VPtS2Se2 (P-3m1)

The starting structure is that of PtSe2 (P-3m1), with 1/2 of the Pt replaced by V and 1/2 of the Se replaced by S in one ordered arrangement.

VASP relaxed the cell in PBE+D3(BJ), with PBE PAW potentials (S, V_sv, Se, Pt), a 500 eV cutoff, Gaussian smearing of 0.1 eV.

Computing times, on virtual CPUs of a shared server
Method | k-points | One run
PBE+D3(BJ) (VASP) | 13×13×4 | 2.1 min on 4 CPUs
revTPSS (VASP) | 13×13×4 | 24 min on 4 CPUs
One run is the wall time to compute the 6-atom cell from scratch, at fixed geometry with those k-points, plus any analysis of its bands, orbitals and charges, which differs between methods.

A machine-learned potential finds that this structure, once disturbed, distorts and gains at least 8 meV per atom. The density of states is a broadened average over interpolated bands, and can be 20% or more from the value at the Fermi level itself. The formation energy's elemental references include the S8 molecule. Bulk VPtS2Se2 was computed with parallel spins. At its relaxed geometry under PBE+D3(BJ), the lower of two antiparallel starts ends within 15 meV per magnetic atom, so the true order is left open.

The crystal is trigonal (P-3m1). Its primitive cell in extended XYZ format, in Å:
6
Lattice="3.5397 0 0 -1.7698 3.0654 0 0 0 10.3289" pbc="T T T"
S 0 2.044 1.296
S 1.77 1.022 9.032
V 0 0 0
Se 1.77 1.022 3.751
Se 0 2.044 6.578
Pt 0 0 5.164

Property | PBE+D3(BJ)
Formation energy (eV/atom) | −0.571
Spin moment per atom (μB) | 0.21
Volume per atom (Å³) | 18.68
Density of states at E_F (states/eV per atom) | 0.50

It has no band gap in PBE+D3(BJ), and the states at the Fermi level are mainly V d.